Relaxed structures: LaGaOSe2

In LaGaOSe2, one Ga atom in 8 was replaced by Zn or Ge. All runs used one cell of 40 atoms, in which the atoms and the lattice relaxed.

Zn substituting for Ga in LaGaOSe2 (Pca21), 1 in 8, relaxed in r2SCAN:
40
Lattice="-5.9903 0.0053 -5.975 5.9776 -0.0042 -5.9622 0.0099 -12.2771 0.0011" pbc="T T T"
Zn 0.422 -7.368 -9.502
La 2.964 -11.106 -8.974
Se -0.037 -9.605 -8.956
Se 2.839 -7.196 -8.95
Se -0.142 -5.033 -8.962
Se 2.953 -2.723 -8.964
La -0.026 -1.196 -8.977
O -1.509 -0.01 -7.498
O 1.496 -0.038 -7.5
Ga 2.532 -7.358 -6.571
Ga -0.473 -4.892 -6.578
Ga -3.513 -7.356 -6.544
La 0.016 -11.111 -6.009
Se 3.029 -9.557 -5.97
Se -2.947 -9.55 -5.994
Se -5.847 -7.183 -5.989
Se 0.169 -7.178 -5.977
Se -2.827 -5.086 -5.964
Se 3.163 -5.08 -5.957
Se -5.954 -2.711 -6.006
Se 0.029 -2.705 -5.962
La -2.989 -1.185 -5.995
La 2.996 -1.19 -5.992
O -1.502 -12.254 -4.519
O -4.497 -0.028 -4.524
O 1.488 -0.013 -4.52
O 4.477 -0.009 -4.519
Ga 0.477 -7.35 -3.559
Ga -2.518 -4.928 -3.543
Ga 3.508 -4.894 -3.543
La 2.999 -11.115 -3.004
Se -0.027 -9.556 -3.011
Se 2.845 -7.182 -2.981
Se -0.14 -5.057 -3.009
Se 2.922 -2.71 -2.994
La -0.022 -1.164 -3.009
O -1.489 -12.253 -1.533
O 1.495 -0.011 -1.528
Ga -0.449 -4.925 -0.591
La 0.022 -11.106 -0.011

Zn substituting for Ga in LaGaOSe2 (Pca21), 1 in 8, relaxed in PBEsol:
40
Lattice="-5.8977 0.0072 -5.8921 5.887 -0.0043 -5.8813 0.0119 -12.1578 0.0029" pbc="T T T"
Zn 0.432 -7.29 -9.395
Se 2.853 -7.168 -8.879
Se -0.076 -4.942 -8.888
La -2.94 -10.985 -8.832
La 2.92 -10.984 -8.828
Se -0.027 -9.515 -8.809
Se 2.913 -2.671 -8.818
La -0.026 -1.2 -8.833
O -1.484 -0.005 -7.375
O 1.473 -0.04 -7.377
Ga -3.466 -7.29 -6.468
Ga 2.488 -7.294 -6.5
Ga -0.465 -4.845 -6.505
La -5.872 -10.976 -5.878
La 0.021 -10.989 -5.905
Se -2.901 -9.481 -5.885
Se 2.983 -9.489 -5.865
Se -5.819 -7.153 -5.947
Se 0.109 -7.157 -5.938
Se -2.839 -4.992 -5.929
Se 3.056 -4.988 -5.922
Se -5.865 -2.657 -5.9
Se 0.028 -2.657 -5.856
La -2.941 -1.184 -5.892
La 2.953 -1.189 -5.888
O -1.476 -12.132 -4.435
O -4.428 -0.029 -4.44
O 1.467 -0.014 -4.437
O 4.411 -0.006 -4.435
Ga 0.469 -7.282 -3.521
Ga -2.47 -4.874 -3.511
Ga 3.461 -4.847 -3.512
Se 2.856 -7.159 -2.984
Se -0.078 -4.962 -3.013
Se -0.018 -9.492 -2.943
Se 2.879 -2.662 -2.93
La -0.022 -1.163 -2.947
O -1.464 -12.13 -1.488
O 1.473 -0.013 -1.486
Ga -0.448 -4.872 -0.6

Zn substituting for Ga in LaGaOSe2 (Pca21), 1 in 8, relaxed in r2SCAN+D3(BJ):
40
Lattice="-5.9572 0.006 -5.946 5.9432 -0.0039 -5.932 0.0104 -12.1628 0.0022" pbc="T T T"
Zn 0.429 -7.287 -9.474
La 2.945 -10.987 -8.916
Se -0.042 -9.507 -8.9
Se 2.842 -7.152 -8.925
Se -0.122 -4.956 -8.937
Se 2.931 -2.7 -8.906
La -0.028 -1.202 -8.921
O 1.486 -0.039 -7.452
O -1.501 -0.009 -7.449
Ga 2.51 -7.287 -6.554
Ga -0.476 -4.851 -6.56
Ga -3.502 -7.284 -6.526
La 0.017 -10.994 -5.967
Se -5.836 -7.138 -5.979
Se 0.148 -7.135 -5.967
Se -2.831 -5.016 -5.953
Se -5.914 -2.686 -5.965
La -2.973 -1.189 -5.954
La -5.934 -10.981 -5.944
Se -2.927 -9.458 -5.947
Se 3.017 -9.467 -5.926
Se 3.125 -5.01 -5.946
Se 0.034 -2.681 -5.917
La 2.979 -1.194 -5.95
O -1.494 -12.139 -4.484
O -4.473 -0.028 -4.491
O 1.48 -0.013 -4.486
O 4.451 -0.009 -4.484
Ga 0.481 -7.278 -3.557
Ga -2.497 -4.888 -3.541
Ga 3.495 -4.852 -3.541
La 2.983 -10.997 -2.976
Se -0.03 -9.468 -2.982
Se 2.849 -7.138 -2.984
Se -0.121 -4.988 -3.014
Se 2.898 -2.685 -2.966
La -0.023 -1.168 -2.982
O -1.48 -12.138 -1.512
O 1.487 -0.011 -1.509
Ga -0.454 -4.883 -0.604

Zn substituting for Ga in LaGaOSe2 (Pca21), 1 in 8, relaxed in HSE06:
40
Lattice="-5.9683 0.0081 -5.9546 5.9575 -0.0046 -5.9439 0.0131 -12.3499 0.0036" pbc="T T T"
Zn 0.411 -7.419 -9.47
La 2.956 -11.188 -8.939
Se -0.027 -9.668 -8.921
Se 2.843 -7.225 -8.928
Se -0.133 -5.065 -8.94
Se 2.945 -2.742 -8.936
La -0.027 -1.189 -8.944
O -1.503 -0.009 -7.469
O 1.491 -0.04 -7.471
Ga -0.462 -4.916 -6.555
Ga -3.492 -7.403 -6.522
Ga 2.535 -7.404 -6.548
La -5.942 -11.182 -5.958
La 0.022 -11.191 -5.983
Se -2.937 -9.601 -5.972
Se -5.832 -7.209 -5.985
Se 0.168 -7.207 -5.963
Se -2.82 -5.127 -5.951
Se -5.93 -2.726 -5.984
La -2.976 -1.178 -5.972
La 2.987 -1.183 -5.969
Se 3.023 -9.608 -5.949
Se 3.151 -5.119 -5.946
Se 0.029 -2.723 -5.94
O -1.492 -12.326 -4.498
O -4.48 -0.03 -4.505
O 1.484 -0.013 -4.501
O 4.462 -0.011 -4.5
Ga 0.467 -7.393 -3.542
Ga -2.515 -4.951 -3.529
Ga 3.491 -4.916 -3.531
La 2.993 -11.196 -2.988
Se -0.021 -9.606 -2.995
Se 2.84 -7.209 -2.98
Se -0.133 -5.093 -3.009
Se 2.912 -2.728 -2.985
La -0.023 -1.158 -2.996
O -1.48 -12.326 -1.521
O 1.49 -0.013 -1.52
Ga -0.438 -4.946 -0.59

Ge substituting for Ga in LaGaOSe2 (Pca21), 1 in 8, spin-polarized, relaxed in r2SCAN:
40
Lattice="-5.9756 0.0074 -5.9558 5.9852 -0.0453 -5.9654 0.0546 -12.3976 -0.0393" pbc="T T T"
Ge 0.319 -7.469 -9.387
Se 0.088 -9.83 -9.049
Se 2.764 -7.282 -8.975
Se -0.108 -4.847 -8.968
Se 2.989 -2.791 -8.97
La -0.007 -1.244 -8.974
O 1.517 -0.072 -7.509
O -1.483 -0.028 -7.502
Ga -0.431 -4.899 -6.569
Ga -3.402 -7.474 -6.524
Ga 2.554 -7.495 -6.541
La 0.087 -11.261 -6.046
Se -2.875 -9.676 -6.038
Se 3.082 -9.69 -6.022
Se 0.188 -7.223 -6.014
Se -2.791 -5.169 -5.972
Se 3.192 -5.203 -5.972
La -2.968 -1.206 -5.994
La 3.009 -1.229 -5.998
Se -5.767 -7.25 -5.91
Se 0.052 -2.727 -5.926
O -1.435 -12.394 -4.565
O -4.475 -0.043 -4.527
O 1.503 -0.036 -4.529
O 4.493 -0.044 -4.536
Ga 0.519 -7.471 -3.59
Ga -2.523 -4.949 -3.559
Ga 3.503 -4.906 -3.552
La 3.049 -11.265 -3.065
La -2.932 -11.237 -3.064
Se 0.026 -9.664 -3.049
Se 2.892 -7.219 -2.988
Se -0.163 -5.211 -2.976
Se 2.892 -2.737 -3.014
La -0.011 -1.201 -3.017
O -1.43 -12.388 -1.583
O 1.507 -0.034 -1.546
Ga -0.432 -4.964 -0.559
La 0.084 -11.244 -0.085
Se 0.048 -2.75 -0.051

Ge substituting for Ga in LaGaOSe2 (Pca21), 1 in 8, spin-polarized, relaxed in PBEsol:
40
Lattice="-5.8804 0.007 -5.8719 5.8835 -0.0415 -5.8751 0.0498 -12.2986 -0.0356" pbc="T T T"
Ge 0.279 -7.389 -9.229
Se 0.07 -9.763 -8.885
Se 2.755 -7.266 -8.891
Se -0.043 -4.764 -8.901
Se 2.928 -2.746 -8.815
La -0.013 -1.239 -8.823
O 1.488 -0.068 -7.379
O -1.464 -0.025 -7.371
Ga 2.513 -7.444 -6.46
Ga -0.423 -4.858 -6.501
Ga -3.355 -7.42 -6.435
Se 0.123 -7.208 -5.983
La 0.078 -11.154 -5.937
La -5.801 -11.129 -5.931
Se -2.836 -9.627 -5.93
Se 3.026 -9.64 -5.907
Se -5.739 -7.236 -5.861
Se -2.803 -5.091 -5.936
Se 3.076 -5.124 -5.935
Se -5.84 -2.701 -5.895
La -2.922 -1.207 -5.886
La 2.957 -1.227 -5.889
Se 0.046 -2.686 -5.826
O -1.419 -12.292 -4.475
O -4.405 -0.039 -4.441
O 1.475 -0.038 -4.442
O 4.417 -0.037 -4.447
Ga 0.513 -7.412 -3.554
Ga -2.489 -4.912 -3.519
Ga 3.453 -4.864 -3.52
La 2.993 -11.159 -2.994
La -2.893 -11.129 -2.996
Se 0.029 -9.607 -2.982
Se 2.913 -7.202 -2.987
Se -0.102 -5.122 -2.983
La -0.015 -1.2 -2.953
Se 2.853 -2.695 -2.942
O -1.411 -12.285 -1.537
O 1.48 -0.037 -1.502
Ga -0.423 -4.928 -0.562

Ge substituting for Ga in LaGaOSe2 (Pca21), 1 in 8, spin-polarized, relaxed in r2SCAN+D3(BJ):
40
Lattice="-5.9385 0.0065 -5.9251 5.9456 -0.0414 -5.9321 0.0496 -12.3037 -0.0363" pbc="T T T"
Ge 0.315 -7.408 -9.338
Se 0.072 -9.754 -8.983
Se 2.762 -7.246 -8.943
Se -0.089 -4.794 -8.94
Se 2.963 -2.768 -8.91
La -0.009 -1.244 -8.916
O 1.506 -0.067 -7.458
O -1.475 -0.026 -7.45
Ga -3.39 -7.412 -6.5
Ga 2.533 -7.432 -6.516
Ga -0.434 -4.866 -6.549
La 0.079 -11.16 -6
Se -2.862 -9.602 -5.995
Se 3.06 -9.614 -5.975
Se 0.165 -7.187 -6.001
Se -2.795 -5.11 -5.96
Se 3.148 -5.141 -5.958
Se -5.89 -2.723 -5.966
La -2.95 -1.211 -5.952
La 2.988 -1.23 -5.955
Se -5.755 -7.216 -5.896
Se 0.054 -2.71 -5.884
O -1.432 -12.299 -4.527
O -4.448 -0.041 -4.493
O 1.491 -0.035 -4.494
O 4.462 -0.04 -4.501
Ga 0.519 -7.408 -3.583
Ga -2.507 -4.917 -3.552
Ga 3.486 -4.871 -3.546
La 3.023 -11.164 -3.034
La -2.919 -11.137 -3.035
Se 0.024 -9.587 -3.018
Se 2.893 -7.181 -2.989
Se -0.144 -5.151 -2.979
Se 2.872 -2.717 -2.984
La -0.012 -1.206 -2.99
O -1.426 -12.293 -1.562
O 1.496 -0.034 -1.527
Ga -0.436 -4.931 -0.568
La 0.078 -11.144 -0.072

Ge substituting for Ga in LaGaOSe2 (Pca21), 1 in 8, spin-polarized, relaxed in HSE06:
40
Lattice="-5.9556 0.0077 -5.9356 5.963 -0.0471 -5.943 0.0562 -12.467 -0.0406" pbc="T T T"
Ge 0.306 -7.503 -9.338
Se 0.092 -9.874 -9.024
Se 2.751 -7.309 -8.947
Se -0.103 -4.888 -8.945
La -0.009 -1.241 -8.942
O 1.51 -0.075 -7.482
O -1.478 -0.029 -7.476
Ga -3.387 -7.523 -6.493
Ga 2.553 -7.543 -6.514
Ga -0.424 -4.924 -6.542
La 0.089 -11.339 -6.028
Se -2.866 -9.732 -6.02
Se 3.067 -9.746 -6.005
Se 0.184 -7.251 -6
Se -2.784 -5.214 -5.957
Se 3.177 -5.246 -5.956
La -2.957 -1.2 -5.972
La 2.999 -1.223 -5.975
Se -5.752 -7.274 -5.883
Se 0.048 -2.745 -5.908
O -1.428 -12.465 -4.55
O -4.46 -0.044 -4.51
O 1.498 -0.038 -4.512
O 4.478 -0.045 -4.517
Ga 0.51 -7.519 -3.576
Ga -2.52 -4.972 -3.544
Ga 3.481 -4.932 -3.537
La -2.922 -11.315 -3.054
La 3.041 -11.343 -3.054
Se 0.029 -9.72 -3.042
Se 2.885 -7.247 -2.978
Se -0.158 -5.254 -2.972
Se -2.985 -2.763 -2.999
Se 2.886 -2.754 -3.006
La -0.011 -1.195 -3.006
O -1.423 -12.458 -1.578
O 1.502 -0.036 -1.54
Ga -0.422 -4.988 -0.555
La 0.088 -11.322 -0.085
Se 0.047 -2.768 -0.052
